Relaxed structures: LaCuO3

Films of LaCuO3 with (010) faces were cut to different thicknesses. Each has the bulk's composition, and bare surfaces. Indices refer to the conventional cell of the ordered crystal (Pbcm). The in-plane lattice was held at the bulk's, and all atoms relaxed.

LaCuO3 (Pbcm), relaxed in PBEsol:
{"group": "Pbcm", "cell": {"a": 3.992, "b": 12.64, "c": 5.398}, "sites": [["Cu", "4d", 0.4025, 0.1741, 0.25], ["La", "4d", 0.2417, 0.5852, 0.75], ["O", "4c", 0.3805, 0.75, 0], ["O", "8e", 0.2454, 0.0844, 0.0162]]}

LaCuO3 (Pbcm), relaxed in r2SCAN:
{"group": "Pbcm", "cell": {"a": 4.027, "b": 12.727, "c": 5.423}, "sites": [["Cu", "4d", 0.4009, 0.1739, 0.25], ["La", "4d", 0.2407, 0.5858, 0.75], ["O", "4c", 0.3855, 0.75, 0], ["O", "8e", 0.2464, 0.0848, 0.0176]]}

LaCuO3 (Pbcm), relaxed in r2SCAN+D3(BJ):
{"group": "Pbcm", "cell": {"a": 4.006, "b": 12.682, "c": 5.413}, "sites": [["Cu", "4d", 0.4028, 0.1742, 0.25], ["La", "4d", 0.24, 0.5857, 0.75], ["O", "4c", 0.3817, 0.75, 0], ["O", "8e", 0.2462, 0.0851, 0.0176]]}

The (010) surface of LaCuO3 (Pbcm), 6.3 Å film, relaxed in HSE06:
10
Lattice="5.4079 0 0 0 4.0296 0 0 0 17.186" pbc="T T F"
O 0.043 3.026 6.496
O 2.661 3.026 6.496
La 4.056 0.969 6.68
Cu 1.352 2.422 7.552
O 0 1.552 8.593
O 2.704 1.552 8.593
Cu 4.056 2.422 9.634
La 1.352 0.969 10.506
O 2.747 3.026 10.69
O 5.365 3.026 10.69

The (010) surface of LaCuO3 (Pbcm), 6.3 Å film, relaxed in PBEsol:
10
Lattice="5.398 0 0 0 3.9918 0 0 0 17.186" pbc="T T F"
O 0.029 3.015 6.518
O 2.67 3.015 6.518
La 4.049 0.955 6.669
Cu 1.35 2.395 7.574
O 0 1.512 8.593
O 2.699 1.512 8.593
Cu 4.049 2.395 9.612
La 1.35 0.955 10.517
O 2.728 3.015 10.668
O 5.369 3.015 10.668

The (010) surface of LaCuO3 (Pbcm), 6.3 Å film, relaxed in r2SCAN:
10
Lattice="5.4229 0 0 0 4.0272 0 0 0 17.186" pbc="T T F"
O 0.04 3.035 6.506
O 2.671 3.035 6.506
La 4.067 0.959 6.662
Cu 1.356 2.419 7.565
O 0 1.54 8.593
O 2.711 1.54 8.593
Cu 4.067 2.419 9.621
La 1.356 0.959 10.524
O 2.752 3.035 10.68
O 5.383 3.035 10.68

The (010) surface of LaCuO3 (Pbcm), 6.3 Å film, relaxed in r2SCAN+D3(BJ):
10
Lattice="5.4131 0 0 0 4.0059 0 0 0 17.186" pbc="T T F"
O 0.042 3.02 6.503
O 2.664 3.02 6.503
La 4.06 0.955 6.658
Cu 1.353 2.406 7.566
O 0 1.53 8.593
O 2.707 1.53 8.593
Cu 4.06 2.406 9.62
La 1.353 0.955 10.528
O 2.749 3.02 10.683
O 5.371 3.02 10.683

The (010) surface of LaCuO3 (Pbcm), 12.6 Å film, relaxed in HSE06:
20
Lattice="5.4079 0 0 0 4.0296 0 0 0 23.5064" pbc="T T F"
O 0.044 3.051 6.489
O 2.659 3.051 6.489
La 4.056 0.993 6.656
Cu 1.352 2.445 7.55
O 2.709 1.571 8.577
O 5.403 1.571 8.577
Cu 4.056 2.417 9.563
La 1.352 0.972 10.655
O 2.803 3.03 10.691
O 5.309 3.03 10.691
O 0.099 1 12.816
O 2.605 1 12.816
La 4.056 3.058 12.851
Cu 1.352 1.613 13.944
O 0.005 2.458 14.929
O 2.699 2.458 14.929
Cu 4.056 1.585 15.956
La 1.352 3.037 16.85
O 2.748 0.978 17.018
O 5.363 0.978 17.018

The (010) surface of LaCuO3 (Pbcm), 12.6 Å film, relaxed in PBEsol:
20
Lattice="5.398 0 0 0 3.9918 0 0 0 23.5064" pbc="T T F"
O 0.031 3.029 6.525
O 2.668 3.029 6.525
La 4.049 0.971 6.661
Cu 1.35 2.405 7.584
O 0.001 1.521 8.59
O 2.698 1.521 8.59
Cu 4.049 2.386 9.559
La 1.35 0.964 10.672
O 2.786 3.012 10.691
O 5.311 3.012 10.691
O 0.087 0.98 12.816
O 2.612 0.98 12.816
La 4.049 3.028 12.834
Cu 1.35 1.606 13.947
O 2.7 2.471 14.917
O 5.397 2.471 14.917
Cu 4.049 1.586 15.922
La 1.35 3.021 16.845
O 2.73 0.963 16.981
O 5.367 0.963 16.981

The (010) surface of LaCuO3 (Pbcm), 12.6 Å film, relaxed in r2SCAN:
20
Lattice="5.4229 0 0 0 4.0272 0 0 0 23.5064" pbc="T T F"
O 0.041 3.054 6.491
O 2.67 3.054 6.491
La 4.067 0.979 6.633
Cu 1.356 2.437 7.554
O 2.713 1.554 8.569
O 5.421 1.554 8.569
Cu 4.067 2.412 9.548
La 1.356 0.968 10.655
O 2.807 3.035 10.679
O 5.328 3.035 10.679
O 0.095 0.993 12.827
O 2.616 0.993 12.827
La 4.067 3.059 12.851
Cu 1.356 1.615 13.958
O 0.002 2.473 14.938
O 2.71 2.473 14.938
Cu 4.067 1.59 15.953
La 1.356 3.048 16.874
O 2.753 0.973 17.016
O 5.382 0.973 17.016

The (010) surface of LaCuO3 (Pbcm), 12.6 Å film, relaxed in r2SCAN+D3(BJ):
20
Lattice="5.4131 0 0 0 4.0059 0 0 0 23.5064" pbc="T T F"
O 0.044 3.035 6.498
O 2.663 3.035 6.498
La 4.06 0.969 6.635
Cu 1.353 2.418 7.563
O 2.708 1.536 8.574
O 5.411 1.536 8.574
Cu 4.06 2.394 9.551
La 1.353 0.962 10.659
O 2.802 3.02 10.679
O 5.318 3.02 10.679
O 0.095 0.986 12.828
O 2.611 0.986 12.828
La 4.06 3.044 12.847
Cu 1.353 1.611 13.956
O 0.002 2.47 14.932
O 2.705 2.47 14.932
Cu 4.06 1.588 15.943
La 1.353 3.037 16.871
O 2.75 0.971 17.009
O 5.369 0.971 17.009

The (010) surface of LaCuO3 (Pbcm), 19.0 Å film, relaxed in HSE06:
30
Lattice="5.4079 0 0 0 4.0296 0 0 0 29.8269" pbc="T T F"
O 0.045 3.044 6.477
O 2.659 3.044 6.477
La 4.056 0.986 6.642
Cu 1.352 2.437 7.537
O 2.709 1.563 8.563
O 5.403 1.563 8.563
Cu 4.056 2.409 9.548
La 1.352 0.965 10.645
O 2.802 3.023 10.675
O 5.309 3.023 10.675
O 0.1 0.992 12.805
O 2.604 0.992 12.805
La 4.056 3.05 12.834
Cu 1.352 1.603 13.938
O 0 2.451 14.913
O 2.704 2.451 14.913
Cu 4.056 1.603 15.889
O 2.804 0.992 17.022
O 5.308 0.992 17.022
La 1.352 3.05 16.993
La 4.056 0.965 19.182
O 0.098 3.023 19.152
O 2.606 3.023 19.152
Cu 1.352 2.409 20.279
O 0.005 1.563 21.263
O 2.699 1.563 21.263
Cu 4.056 2.437 22.29
La 1.352 0.986 23.184
O 2.749 3.044 23.35
O 5.363 3.044 23.35

The (010) surface of LaCuO3 (Pbcm), 19.0 Å film, relaxed in PBEsol:
30
Lattice="5.398 0 0 0 3.9918 0 0 0 29.8269" pbc="T T F"
O 0.03 3.023 6.526
O 2.669 3.023 6.526
La 4.049 0.965 6.662
Cu 1.35 2.4 7.585
O 0.001 1.515 8.591
O 2.698 1.515 8.591
Cu 4.049 2.382 9.559
La 1.35 0.961 10.674
O 2.786 3.009 10.69
O 5.311 3.009 10.69
O 0.088 0.977 12.819
O 2.611 0.977 12.819
La 4.049 3.024 12.831
Cu 1.35 1.603 13.953
O 0 2.468 14.913
O 2.699 2.468 14.913
Cu 4.049 1.603 15.874
O 2.787 0.977 17.008
O 5.31 0.977 17.008
La 1.35 3.024 16.995
O 0.087 3.009 19.137
O 2.612 3.009 19.137
La 4.049 0.961 19.153
Cu 1.35 2.382 20.268
O 2.7 1.515 21.236
O 5.397 1.515 21.236
Cu 4.049 2.4 22.242
La 1.35 0.965 23.164
O 2.73 3.023 23.3
O 5.368 3.023 23.3

The (010) surface of LaCuO3 (Pbcm), 19.0 Å film, relaxed in r2SCAN:
30
Lattice="5.4229 0 0 0 4.0272 0 0 0 29.8269" pbc="T T F"
O 0.041 3.047 6.469
O 2.67 3.047 6.469
La 4.067 0.972 6.611
Cu 1.356 2.43 7.532
O 2.713 1.548 8.548
O 5.421 1.548 8.548
Cu 4.067 2.406 9.526
La 1.356 0.964 10.635
O 2.806 3.03 10.656
O 5.328 3.03 10.656
O 0.096 0.987 12.809
O 2.615 0.987 12.809
La 4.067 3.053 12.825
Cu 1.356 1.608 13.944
O 0 2.467 14.913
O 2.711 2.467 14.913
Cu 4.067 1.608 15.883
O 2.808 0.987 17.018
O 5.327 0.987 17.018
La 1.356 3.053 17.002
La 4.067 0.964 19.192
O 0.095 3.03 19.171
O 2.617 3.03 19.171
Cu 1.356 2.406 20.301
O 0.002 1.548 21.279
O 2.71 1.548 21.279
Cu 4.067 2.43 22.294
La 1.356 0.972 23.216
O 2.753 3.047 23.357
O 5.382 3.047 23.357

The (010) surface of LaCuO3 (Pbcm), 19.0 Å film, relaxed in r2SCAN+D3(BJ):
30
Lattice="5.4131 0 0 0 4.0059 0 0 0 29.8269" pbc="T T F"
O 0.044 3.03 6.487
O 2.663 3.03 6.487
La 4.06 0.963 6.624
Cu 1.353 2.412 7.553
O 2.708 1.53 8.563
O 5.411 1.53 8.563
Cu 4.06 2.389 9.538
La 1.353 0.959 10.651
O 2.801 3.016 10.665
O 5.318 3.016 10.665
O 0.096 0.983 12.819
O 2.611 0.983 12.819
La 4.06 3.041 12.832
Cu 1.353 1.608 13.95
O 0 2.471 14.913
O 2.707 2.471 14.913
Cu 4.06 1.608 15.877
O 2.802 0.983 17.008
O 5.317 0.983 17.008
La 1.353 3.041 16.995
La 4.06 0.959 19.176
O 0.095 3.016 19.162
O 2.612 3.016 19.162
Cu 1.353 2.389 20.289
O 0.002 1.53 21.264
O 2.705 1.53 21.264
Cu 4.06 2.412 22.274
La 1.353 0.963 23.203
O 2.75 3.03 23.34
O 5.369 3.03 23.34
